Relaxed structures: CdZn4O5

In CdZn4O5, one O atom in 15 (next to 1 Cd and 3 Zn) was replaced by N or P. All runs used one cell of 30 atoms, in which the atoms and the lattice relaxed.

N substituting for O (next to 1 Cd and 3 Zn) in CdZn4O5 (I-4), 1 in 15, spin-polarized, relaxed in HSE06:
30
Lattice="-0.0186 7.3975 0.0152 7.3546 -0.0187 0.0326 3.6556 -3.7226 -7.0159" pbc="T T T"
O 6.543 -2.183 -6.902
O 8.135 2.074 -6.855
Zn 5.101 -3.016 -5.833
Zn 8.043 -1.484 -5.832
Cd 3.6 -0.047 -5.815
Zn 6.582 1.409 -5.8
Zn 9.561 2.949 -5.799
O 5.779 2.889 -4.726
O 8.904 4.49 -4.745
O 4.477 -1.591 -4.578
O 7.359 -0.034 -4.65
O 2.871 1.569 -4.576
Zn 5.906 -0.735 -3.493
Zn 8.779 0.69 -3.469
Zn 4.385 2.243 -3.483
Zn 2.927 5.119 -3.487
Cd 7.341 3.695 -3.437
O 2.094 -0.83 -2.451
O 5.229 0.794 -2.431
O 3.65 3.681 -2.316
O 8.155 2.073 -2.217
O 6.495 5.286 -2.202
Cd 3.668 -0.048 -1.152
Zn 6.618 1.421 -1.16
Zn 2.203 2.942 -1.127
Zn 5.076 4.417 -1.134
Zn 0.671 5.947 -1.144
O 5.786 2.882 -0.096
N 1.612 4.539 -0.135
O 7.347 0.012 0.029

N substituting for O (next to 1 Cd and 3 Zn) in CdZn4O5 (I-4), 1 in 15, spin-polarized, relaxed in PBEsol:
30
Lattice="-0.0166 7.3347 0.0063 7.331 -0.0166 0.0209 3.6538 -3.6816 -6.9652" pbc="T T T"
O 6.524 -2.142 -6.854
O 8.13 2.066 -6.814
Zn 5.089 -2.973 -5.795
Zn 8.03 -1.458 -5.791
Cd 3.659 -0.004 -5.833
Zn 6.559 1.392 -5.815
Zn 9.552 2.926 -5.769
O 5.763 2.857 -4.722
O 8.883 4.457 -4.73
O 7.332 -0.015 -4.628
O 4.456 -1.582 -4.536
O 2.853 1.559 -4.527
Zn 5.888 -0.727 -3.485
Zn 8.751 0.696 -3.461
Zn 4.377 2.224 -3.476
Zn 2.921 5.087 -3.471
Cd 7.322 3.659 -3.429
O 2.072 -0.82 -2.438
O 5.225 0.795 -2.425
O 3.647 3.651 -2.316
O 8.144 2.062 -2.192
O 6.483 5.253 -2.195
Cd 3.659 -0.042 -1.154
Zn 6.6 1.415 -1.153
Zn 2.207 2.96 -1.11
Zn 5.07 4.38 -1.142
Zn 0.695 5.868 -1.122
O 5.744 2.847 -0.105
N 1.576 4.486 -0.116
O 7.327 0.004 0.016

N substituting for O (next to 1 Cd and 3 Zn) in CdZn4O5 (I-4), 1 in 15, spin-polarized, relaxed in r2SCAN:
30
Lattice="-0.0212 7.3637 0.0175 7.3269 -0.0212 0.035 3.6406 -3.7091 -6.989" pbc="T T T"
O 6.513 -2.167 -6.869
O 8.105 2.053 -6.816
Zn 5.078 -3.005 -5.81
Zn 8.013 -1.477 -5.808
Cd 3.6 -0.04 -5.81
Zn 6.544 1.389 -5.793
Zn 9.524 2.929 -5.769
O 5.752 2.866 -4.715
O 8.874 4.471 -4.73
O 4.46 -1.593 -4.553
O 7.332 -0.032 -4.634
O 2.852 1.564 -4.546
Zn 5.886 -0.734 -3.484
Zn 8.742 0.68 -3.454
Zn 4.366 2.233 -3.468
Zn 2.913 5.093 -3.473
Cd 7.313 3.67 -3.414
O 2.07 -0.839 -2.443
O 5.218 0.794 -2.429
O 3.632 3.662 -2.306
O 8.137 2.052 -2.192
O 6.465 5.271 -2.182
Zn 6.594 1.406 -1.152
Cd 3.653 -0.048 -1.149
Zn 2.193 2.948 -1.11
Zn 5.053 4.396 -1.13
Zn 0.67 5.905 -1.122
O 5.754 2.861 -0.105
N 1.595 4.514 -0.125
O 7.321 0.006 0.032

P substituting for O (next to 1 Cd and 3 Zn) in CdZn4O5 (I-4), 1 in 15, spin-polarized, relaxed in HSE06:
30
Lattice="-0.0274 7.5053 -0.0092 7.4469 -0.0278 0.087 3.6542 -3.7583 -7.0088" pbc="T T T"
O 6.605 -2.325 -6.887
O 8.319 2.149 -6.802
Zn 5.139 -3.074 -5.786
Zn 8.053 -1.552 -5.787
Cd 3.44 -0.179 -5.753
Zn 9.715 3.04 -5.742
Zn 6.838 1.544 -5.627
O 8.978 4.567 -4.69
O 7.454 -0.053 -4.595
O 2.903 1.623 -4.592
O 5.878 2.997 -4.638
O 4.467 -1.656 -4.537
Zn 5.896 -0.717 -3.53
Zn 8.896 0.709 -3.466
Zn 4.441 2.263 -3.495
Zn 2.915 5.162 -3.458
Cd 7.438 3.813 -3.317
O 2.132 -0.781 -2.506
O 5.254 0.806 -2.423
O 3.666 3.705 -2.302
O 8.21 2.067 -2.223
O 6.473 5.436 -2.225
Zn 6.63 1.491 -1.152
Zn 2.277 2.715 -1.201
Zn 7.976 6.254 -1.226
Cd 3.74 -0.175 -1.139
Zn 5.117 4.478 -1.107
O 5.736 2.899 -0.087
P 1.596 4.656 -0.125
O 7.427 0.142 0.077

P substituting for O (next to 1 Cd and 3 Zn) in CdZn4O5 (I-4), 1 in 15, spin-polarized, relaxed in PBEsol:
30
Lattice="-0.0323 7.4556 -0.0097 7.4126 -0.0326 0.0715 3.6541 -3.7353 -6.9726" pbc="T T T"
O 6.591 -2.317 -6.859
O 8.303 2.121 -6.766
Zn 5.126 -3.047 -5.762
Zn 8.03 -1.548 -5.762
Cd 3.458 -0.148 -5.747
Zn 9.687 3.02 -5.717
Zn 6.811 1.526 -5.624
O 8.94 4.533 -4.682
O 7.416 -0.056 -4.587
O 5.854 2.962 -4.64
O 4.451 -1.654 -4.512
O 2.883 1.624 -4.547
Zn 5.873 -0.717 -3.524
Zn 8.854 0.7 -3.467
Zn 4.429 2.244 -3.484
Zn 2.902 5.129 -3.44
Cd 7.407 3.781 -3.306
O 2.106 -0.784 -2.497
O 5.24 0.799 -2.422
O 3.667 3.677 -2.311
O 8.185 2.046 -2.213
O 6.443 5.401 -2.215
Zn 6.602 1.483 -1.154
Zn 2.291 2.714 -1.198
Zn 7.944 6.197 -1.212
Cd 3.728 -0.188 -1.146
Zn 5.091 4.445 -1.114
O 5.691 2.869 -0.1
P 1.583 4.603 -0.134
O 7.394 0.136 0.064

P substituting for O (next to 1 Cd and 3 Zn) in CdZn4O5 (I-4), 1 in 15, spin-polarized, relaxed in r2SCAN:
30
Lattice="-0.0308 7.4702 -0.0101 7.419 -0.0312 0.0879 3.6412 -3.7416 -6.9838" pbc="T T T"
O 6.58 -2.322 -6.862
O 8.299 2.126 -6.763
Zn 5.117 -3.06 -5.764
Zn 8.016 -1.552 -5.766
Cd 3.409 -0.181 -5.734
Zn 9.684 3.028 -5.715
Zn 6.799 1.529 -5.623
O 8.948 4.553 -4.681
O 7.427 -0.053 -4.585
O 2.887 1.627 -4.562
O 5.855 2.979 -4.63
O 4.454 -1.657 -4.512
Zn 5.878 -0.712 -3.527
Zn 8.857 0.703 -3.456
Zn 4.424 2.256 -3.483
Zn 2.902 5.135 -3.444
Cd 7.411 3.798 -3.297
O 2.11 -0.784 -2.503
O 5.242 0.808 -2.426
O 3.653 3.687 -2.298
O 8.189 2.051 -2.206
O 6.44 5.426 -2.208
Zn 6.606 1.48 -1.151
Zn 2.278 2.708 -1.189
Zn 7.95 6.211 -1.202
Cd 3.737 -0.189 -1.143
Zn 5.095 4.457 -1.107
O 5.692 2.874 -0.101
P 1.575 4.616 -0.119
O 7.402 0.146 0.078
